Orthorhombic Hf3NbC2N2 from first principles

Hf3NbC2N2 was built from Hf3ZrC2N2 (Pmm2; itself made from HfN by substitution) by replacing Zr by Nb.

The geometry is from r2SCAN (our DFT code, 500 eV cutoff) under symmetry constraints. Values from PBEsol (our DFT code) follow a separate relaxation.

Computing times, on virtual CPUs of a shared AMD EPYC server
Method | k-points | One run
r2SCAN (our DFT code) | 11×8×6 | 1.9 min on 1 CPU
PBEsol (our DFT code) | 11×8×6 | 79 s on 1 CPU
r2SCAN+rVV10 (VASP) | 11×8×6 | not given
HSE06 (our DFT code) | 9×7×5 | 1.7 min on 4 CPUs
PBEsol+DMFT (w2dynamics) | 12×8×6 | not given
One run is the wall time to compute the 8-atom cell from scratch, at fixed geometry with those k-points, plus any analysis of its bands, orbitals and charges, which differs between methods. DMFT's k-points and times are for primitive cells, which can have fewer atoms, and one run covers its bands and all the iterations of its loop.

The formation energy's elemental references include diamond-cubic C. The resistivity is only the part that phonons cause in a perfect, ordered crystal, by the Boltzmann equation with harmonic phonons and no thermal expansion. In tests, half of 74 compounds measured 1.1 to 2 times r2SCAN's value, or 1.2 to 2.1 times PBEsol's, in part from their defects. A quarter measured more, carbides often several times as much, and a few about a third less than was computed. Spin-orbit coupling is left out, and can matter with Hf: in tests with Ta, W, Re, Ir and Pt, leaving it out put the resistivity 4 to 36% low. The mean over directions is the inverse of the mean conductivity, and is near a polycrystal's value.

data_Hf3NbC2N2
_symmetry_space_group_name_H-M 'Pmm2'
_symmetry_Int_Tables_number 25
_cell_length_a 3.23
_cell_length_b 4.514
_cell_length_c 6.472
_cell_angle_alpha 90
_cell_angle_beta 90
_cell_angle_gamma 90
loop_
_atom_site_label
_atom_site_fract_x
_atom_site_fract_y
_atom_site_fract_z
C1 0.5 0 0.2533
C2 0 0.5 0.9967
N1 0 0.5 0.5073
N2 0.5 0 0.7446
Nb1 0.5 0.5 0.2398
Hf1 0 0 0.0081
Hf2 0.5 0.5 0.7585
Hf3 0 0 0.4918

Property | r2SCAN | PBEsol
Formation energy (eV/atom) | −1.453 | −1.382
Volume per atom (Å³) | 11.79 | 11.56
Resistivity from phonons at 300 K (mean over directions), in μΩ cm | n/a | 16.7
Bulk modulus (GPa) | n/a | 276

It has no band gap in r2SCAN, and the states at the Fermi level are mainly Hf d and Nb d. It has none in HSE06 either. Dynamical mean-field theory (PBEsol+DMFT in w2dynamics; U = 3.1 eV and J = 0.48 eV on Nb d; a static U of 6 eV on N p) describes the paramagnet at 600 K. Such results depend on U and J, and some true Mott insulators stay metals. The paramagnet is a Fermi liquid. It has a mass enhancement of 1.0 and no large unscreened d moment.

At 0 K, PBEsol finds no imaginary vibration in a supercell of 192 atoms.